Ta2HfS4Te2 (P3m1)

This crystal was built from Ta2MoS4Te2 (P3m1) by replacing Mo by Hf.

How was it computed?
r2SCAN+D3(BJ): meta-GGA DFT (VASP), gave the structure

Computing times, on virtual CPUs of a shared Intel Xeon server
Method | k-points | One run
r2SCAN+D3(BJ) (VASP) | 10×10×2 | not given
r2SCAN+D3(BJ) (GPAW) | 10×10×2 | 2.3 min on 6 CPUs
One run is the wall time to compute the 9-atom cell from scratch, at fixed geometry with those k-points, plus any analysis of its bands, orbitals and charges, which differs between methods.

A machine-learned potential finds that this structure, once disturbed, distorts and gains at least 15 meV per atom. The formation energy's elemental references include the S8 molecule. The density of states is a broadened average over interpolated bands, and can be 20% or more from the value at the Fermi level itself.

Where are the atoms?
The crystal is trigonal (P3m1). Its primitive cell in fractional coordinates:
a, b, c = 3.366, 3.366, 20.423 Å; α, β, γ = 90°, 90°, 120°
S 0 0 0.2312
S 0 0 0.3817
S 0.3333 0.6667 0.0826
S 0.3333 0.6667 0.9321
Hf 0 0 0.6448
Te 0.3333 0.6667 0.5385
Te 0.3333 0.6667 0.751
Ta 0 0 0.0076
Ta 0.3333 0.6667 0.3061

What does the calculation predict?
Formation energy (eV/atom): r2SCAN+D3(BJ) gives −0.990
Volume per atom (Å³): r2SCAN+D3(BJ) gives 22.26
Density of states at E_F (states/eV per atom): r2SCAN+D3(BJ) gives 0.85

It has no band gap in r2SCAN+D3(BJ).